Crystal record: AgSbBr4 (R-3m)

AgSbBr4 was derived from AgBiBr4 (R-3m; itself made from PbI2 by substitution) by replacing Bi by Sb.

Structure relaxed by PBE+D3(BJ) in the program VASP.

Computing times, on virtual CPUs of a shared server
Method | k-points | One run
PBE+D3(BJ) (VASP) | 9×9×9 | 4.1 min on 1 CPU
One run is the wall time to compute the 6-atom cell from scratch, at fixed geometry with those k-points, plus any analysis of its bands, orbitals and charges, which differs between methods.

A machine-learned potential finds that this structure, once disturbed, distorts and gains at least 203 meV per atom. The density of states is a broadened average over interpolated bands, and can be 20% or more from the value at the Fermi level itself. The orbitals' densities at the program's own Fermi level add up to more than the PBE+D3(BJ) density of states. Two such values in three are over 10% too low, and some by half. The formation energy's elemental references include the Br2 molecule.

Trigonal, R-3m (No. 166, hexagonal axes), with a = 4.208 Å, c = 32.767 Å
Br 6c (0, 0, 0.1184), 6c (0, 0, 0.2880)
Ag 3a (0, 0, 0)
Sb 3b (0, 0, 1/2)

Property | PBE+D3(BJ)
Formation energy (eV/atom) | −0.456
Volume per atom (Å³) | 27.92
Density of states at E_F (states/eV per atom) | 0.50

It has no band gap in PBE+D3(BJ), and the states at the Fermi level are mainly Br p and Ag d.